Relaxed structures: HfNb2Mo

In HfNb2Mo, one Nb atom in 16 was replaced by V, Cr or Pb. All runs used one cell of 32 atoms, in which the atoms and the lattice relaxed.

HfNb2Mo (P4/mmm), relaxed in PBEsol (our DFT code):
{"group": "P4/mmm", "cell": {"a": 3.223, "c": 6.847}, "sites": [["Hf", "1a", 0, 0, 0], ["Mo", "1b", 0, 0, 0.5], ["Nb", "2h", 0.5, 0.5, 0.2748]]}

HfNb2Mo (P4/mmm), relaxed in vdW-DF3-opt2 (Quantum ESPRESSO):
{"group": "P4/mmm", "cell": {"a": 3.234, "c": 6.866}, "sites": [["Hf", "1a", 0, 0, 0], ["Mo", "1b", 0, 0, 0.5], ["Nb", "2h", 0.5, 0.5, 0.2742]]}

HfNb2Mo (P4/mmm), relaxed in r2SCAN+rVV10 (our DFT code):
{"group": "P4/mmm", "cell": {"a": 3.242, "c": 6.912}, "sites": [["Hf", "1a", 0, 0, 0], ["Mo", "1b", 0, 0, 0.5], ["Nb", "2h", 0.5, 0.5, 0.2767]]}

HfNb2Mo (P4/mmm), relaxed in HSE06 (our DFT code):
{"group": "P4/mmm", "cell": {"a": 3.235, "c": 6.994}, "sites": [["Hf", "1a", 0, 0, 0], ["Mo", "1b", 0, 0, 0.5], ["Nb", "2h", 0.5, 0.5, 0.2811]]}

V substituting for Nb in HfNb2Mo (P4/mmm), 1 in 16, relaxed in r2SCAN (our DFT code):
{"group": "I4mm", "cell": {"a": 9.169, "c": 13.847}, "sites": [["Hf", "8d", 0, 0.2453, 0.0016], ["Hf", "8d", 0, 0.2509, 0.4996], ["Mo", "8d", 0, 0.2476, 0.249], ["Mo", "8d", 0, 0.2508, 0.7492], ["Nb", "2a", 0, 0, 0.3601], ["Nb", "2a", 0, 0, 0.6379], ["Nb", "2a", 0, 0, 0.8595], ["Nb", "4b", 0, 0.5, 0.1382], ["Nb", "4b", 0, 0.5, 0.3618], ["Nb", "8c", 0.2484, 0.2484, 0.1385], ["Nb", "8c", 0.2496, 0.2496, 0.8617], ["V", "2a", 0, 0, 0.1441]]}

V substituting for Nb in HfNb2Mo (P4/mmm), 1 in 16, relaxed in PBEsol (our DFT code):
{"group": "I4mm", "cell": {"a": 9.095, "c": 13.655}, "sites": [["Hf", "8d", 0, 0.2454, 0.0016], ["Hf", "8d", 0, 0.2507, 0.4996], ["Mo", "8d", 0, 0.2478, 0.2491], ["Mo", "8d", 0, 0.2507, 0.7492], ["Nb", "2a", 0, 0, 0.3613], ["Nb", "2a", 0, 0, 0.6366], ["Nb", "2a", 0, 0, 0.8607], ["Nb", "4b", 0, 0.5, 0.1368], ["Nb", "4b", 0, 0.5, 0.363], ["Nb", "8c", 0.2484, 0.2484, 0.1372], ["Nb", "8c", 0.2497, 0.2497, 0.863], ["V", "2a", 0, 0, 0.1431]]}

V substituting for Nb in HfNb2Mo (P4/mmm), 1 in 16, relaxed in vdW-DF3-opt2 (Quantum ESPRESSO):
{"group": "I4mm", "cell": {"a": 9.126, "c": 13.692}, "sites": [["Hf", "8d", 0, 0.2453, 0.0016], ["Hf", "8d", 0, 0.2507, 0.4996], ["Mo", "8d", 0, 0.2477, 0.249], ["Mo", "8d", 0, 0.2508, 0.7493], ["Nb", "2a", 0, 0, 0.3617], ["Nb", "2a", 0, 0, 0.6363], ["Nb", "2a", 0, 0, 0.8611], ["Nb", "4b", 0, 0.5, 0.1365], ["Nb", "4b", 0, 0.5, 0.3633], ["Nb", "8c", 0.2485, 0.2485, 0.1369], ["Nb", "8c", 0.2497, 0.2497, 0.8633], ["V", "2a", 0, 0, 0.1426]]}

V substituting for Nb in HfNb2Mo (P4/mmm), 1 in 16, relaxed in r2SCAN+rVV10 (our DFT code):
{"group": "I4mm", "cell": {"a": 9.146, "c": 13.784}, "sites": [["Hf", "8d", 0, 0.2453, 0.0016], ["Hf", "8d", 0, 0.2509, 0.4996], ["Mo", "8d", 0, 0.2476, 0.249], ["Mo", "8d", 0, 0.2508, 0.7492], ["Nb", "2a", 0, 0, 0.3605], ["Nb", "2a", 0, 0, 0.6375], ["Nb", "2a", 0, 0, 0.8599], ["Nb", "4b", 0, 0.5, 0.1378], ["Nb", "4b", 0, 0.5, 0.3622], ["Nb", "8c", 0.2484, 0.2484, 0.1381], ["Nb", "8c", 0.2496, 0.2496, 0.8621], ["V", "2a", 0, 0, 0.1437]]}

V substituting for Nb in HfNb2Mo (P4/mmm), 1 in 16, relaxed in HSE06 (our DFT code):
{"group": "I4mm", "cell": {"a": 9.126, "c": 13.947}, "sites": [["Hf", "8d", 0, 0.2456, 0.0016], ["Hf", "8d", 0, 0.2507, 0.4996], ["Mo", "8d", 0, 0.2471, 0.2485], ["Mo", "8d", 0, 0.2508, 0.7494], ["Nb", "2a", 0, 0, 0.3582], ["Nb", "2a", 0, 0, 0.6402], ["Nb", "2a", 0, 0, 0.8582], ["Nb", "4b", 0, 0.5, 0.14], ["Nb", "4b", 0, 0.5, 0.3601], ["Nb", "8c", 0.2489, 0.2489, 0.1404], ["Nb", "8c", 0.2497, 0.2497, 0.8599], ["V", "2a", 0, 0, 0.1456]]}

Cr substituting for Nb in HfNb2Mo (P4/mmm), 1 in 16, relaxed in r2SCAN (our DFT code):
{"group": "I4mm", "cell": {"a": 9.161, "c": 13.811}, "sites": [["Cr", "2a", 0, 0, 0.1394], ["Hf", "8d", 0, 0.2445, 0.0028], ["Hf", "8d", 0, 0.2504, 0.4995], ["Mo", "8d", 0, 0.2454, 0.247], ["Mo", "8d", 0, 0.2513, 0.7502], ["Nb", "2a", 0, 0, 0.3593], ["Nb", "2a", 0, 0, 0.6385], ["Nb", "2a", 0, 0, 0.861], ["Nb", "4b", 0, 0.5, 0.1385], ["Nb", "4b", 0, 0.5, 0.3629], ["Nb", "8c", 0.249, 0.249, 0.1384], ["Nb", "8c", 0.25, 0.25, 0.8619]]}

Cr substituting for Nb in HfNb2Mo (P4/mmm), 1 in 16, relaxed in PBEsol (our DFT code):
{"group": "I4mm", "cell": {"a": 9.088, "c": 13.618}, "sites": [["Cr", "2a", 0, 0, 0.1391], ["Hf", "8d", 0, 0.2446, 0.0027], ["Hf", "8d", 0, 0.2502, 0.4994], ["Mo", "8d", 0, 0.2457, 0.2474], ["Mo", "8d", 0, 0.2514, 0.7501], ["Nb", "2a", 0, 0, 0.3605], ["Nb", "2a", 0, 0, 0.6373], ["Nb", "2a", 0, 0, 0.862], ["Nb", "4b", 0, 0.5, 0.1369], ["Nb", "4b", 0, 0.5, 0.3641], ["Nb", "8c", 0.2488, 0.2488, 0.1372], ["Nb", "8c", 0.25, 0.25, 0.363]]}

Cr substituting for Nb in HfNb2Mo (P4/mmm), 1 in 16, relaxed in vdW-DF3-opt2 (Quantum ESPRESSO):
{"group": "I4mm", "cell": {"a": 9.12, "c": 13.654}, "sites": [["Cr", "2a", 0, 0, 0.1384], ["Hf", "8d", 0, 0.2446, 0.0027], ["Hf", "8d", 0, 0.2502, 0.4994], ["Mo", "8d", 0, 0.2456, 0.2473], ["Mo", "8d", 0, 0.2514, 0.7502], ["Nb", "2a", 0, 0, 0.3608], ["Nb", "2a", 0, 0, 0.637], ["Nb", "2a", 0, 0, 0.8624], ["Nb", "4b", 0, 0.5, 0.1367], ["Nb", "4b", 0, 0.5, 0.3644], ["Nb", "8c", 0.2489, 0.2489, 0.1369], ["Nb", "8c", 0.25, 0.25, 0.3633]]}

Cr substituting for Nb in HfNb2Mo (P4/mmm), 1 in 16, relaxed in r2SCAN+rVV10 (our DFT code):
{"group": "I4mm", "cell": {"a": 9.138, "c": 13.747}, "sites": [["Cr", "2a", 0, 0, 0.1393], ["Hf", "8d", 0, 0.2444, 0.0028], ["Hf", "8d", 0, 0.2504, 0.4995], ["Mo", "8d", 0, 0.2454, 0.247], ["Mo", "8d", 0, 0.2514, 0.7502], ["Nb", "2a", 0, 0, 0.3597], ["Nb", "2a", 0, 0, 0.6381], ["Nb", "2a", 0, 0, 0.8612], ["Nb", "4b", 0, 0.5, 0.138], ["Nb", "4b", 0, 0.5, 0.3633], ["Nb", "8c", 0.249, 0.249, 0.1381], ["Nb", "8c", 0.25, 0.25, 0.8622]]}

Cr substituting for Nb in HfNb2Mo (P4/mmm), 1 in 16, relaxed in HSE06 (our DFT code):
{"group": "I4mm", "cell": {"a": 9.119, "c": 13.908}, "sites": [["Cr", "2a", 0, 0, 0.1391], ["Hf", "8d", 0, 0.2448, 0.0029], ["Hf", "8d", 0, 0.2505, 0.4996], ["Mo", "8d", 0, 0.2446, 0.2458], ["Mo", "8d", 0, 0.2517, 0.7508], ["Nb", "2a", 0, 0, 0.3574], ["Nb", "2a", 0, 0, 0.6411], ["Nb", "2a", 0, 0, 0.8601], ["Nb", "4b", 0, 0.5, 0.1407], ["Nb", "4b", 0, 0.5, 0.3614], ["Nb", "8c", 0.2497, 0.2497, 0.36], ["Nb", "8c", 0.2498, 0.2498, 0.1403]]}

Pb substituting for Nb in HfNb2Mo (P4/mmm), 1 in 16, relaxed in r2SCAN (our DFT code):
{"group": "I4mm", "cell": {"a": 9.235, "c": 13.875}, "sites": [["Hf", "8d", 0, 0.2498, 0.4983], ["Hf", "8d", 0, 0.2546, 0.9977], ["Mo", "8d", 0, 0.2504, 0.7487], ["Mo", "8d", 0, 0.2563, 0.2541], ["Nb", "2a", 0, 0, 0.3608], ["Nb", "2a", 0, 0, 0.6366], ["Nb", "2a", 0, 0, 0.8584], ["Nb", "4b", 0, 0.5, 0.1382], ["Nb", "4b", 0, 0.5, 0.3651], ["Nb", "8c", 0.2473, 0.2473, 0.8625], ["Nb", "8c", 0.2479, 0.2479, 0.6395], ["Pb", "2a", 0, 0, 0.1348]]}

Pb substituting for Nb in HfNb2Mo (P4/mmm), 1 in 16, relaxed in PBEsol (our DFT code):
{"group": "I4mm", "cell": {"a": 9.156, "c": 13.705}, "sites": [["Hf", "8d", 0, 0.2499, 0.4986], ["Hf", "8d", 0, 0.2528, 0.9977], ["Mo", "8d", 0, 0.2509, 0.7484], ["Mo", "8d", 0, 0.2568, 0.2545], ["Nb", "2a", 0, 0, 0.3621], ["Nb", "2a", 0, 0, 0.6357], ["Nb", "2a", 0, 0, 0.8578], ["Nb", "4b", 0, 0.5, 0.1369], ["Nb", "4b", 0, 0.5, 0.3658], ["Nb", "8c", 0.2476, 0.2476, 0.8637], ["Nb", "8c", 0.2489, 0.2489, 0.6379], ["Pb", "2a", 0, 0, 0.136]]}

Pb substituting for Nb in HfNb2Mo (P4/mmm), 1 in 16, relaxed in vdW-DF3-opt2 (Quantum ESPRESSO):
{"group": "I4mm", "cell": {"a": 9.19, "c": 13.736}, "sites": [["Hf", "8d", 0, 0.2497, 0.4986], ["Hf", "8d", 0, 0.2535, 0.9977], ["Mo", "8d", 0, 0.2507, 0.7485], ["Mo", "8d", 0, 0.2568, 0.2545], ["Nb", "2a", 0, 0, 0.3622], ["Nb", "2a", 0, 0, 0.6354], ["Nb", "2a", 0, 0, 0.8585], ["Nb", "4b", 0, 0.5, 0.1366], ["Nb", "4b", 0, 0.5, 0.366], ["Nb", "8c", 0.2477, 0.2477, 0.864], ["Nb", "8c", 0.2488, 0.2488, 0.6376], ["Pb", "2a", 0, 0, 0.1352]]}

Pb substituting for Nb in HfNb2Mo (P4/mmm), 1 in 16, relaxed in r2SCAN+rVV10 (our DFT code):
{"group": "I4mm", "cell": {"a": 9.211, "c": 13.814}, "sites": [["Hf", "8d", 0, 0.2498, 0.4984], ["Hf", "8d", 0, 0.2543, 0.9978], ["Mo", "8d", 0, 0.2505, 0.7487], ["Mo", "8d", 0, 0.2562, 0.2541], ["Nb", "2a", 0, 0, 0.3612], ["Nb", "2a", 0, 0, 0.6363], ["Nb", "2a", 0, 0, 0.8586], ["Nb", "4b", 0, 0.5, 0.1378], ["Nb", "4b", 0, 0.5, 0.3653], ["Nb", "8c", 0.2474, 0.2474, 0.8628], ["Nb", "8c", 0.2482, 0.2482, 0.639], ["Pb", "2a", 0, 0, 0.1347]]}

Pb substituting for Nb in HfNb2Mo (P4/mmm), 1 in 16, relaxed in HSE06 (our DFT code):
{"group": "I4mm", "cell": {"a": 9.202, "c": 13.955}, "sites": [["Hf", "8d", 0, 0.2496, 0.4978], ["Hf", "8d", 0, 0.2565, 0.9976], ["Mo", "8d", 0, 0.2499, 0.7493], ["Mo", "8d", 0, 0.2558, 0.253], ["Nb", "2a", 0, 0, 0.3583], ["Nb", "2a", 0, 0, 0.6385], ["Nb", "2a", 0, 0, 0.859], ["Nb", "4b", 0, 0.5, 0.1402], ["Nb", "4b", 0, 0.5, 0.364], ["Nb", "8c", 0.2461, 0.2461, 0.642], ["Nb", "8c", 0.2469, 0.2469, 0.8606], ["Pb", "2a", 0, 0, 0.1347]]}
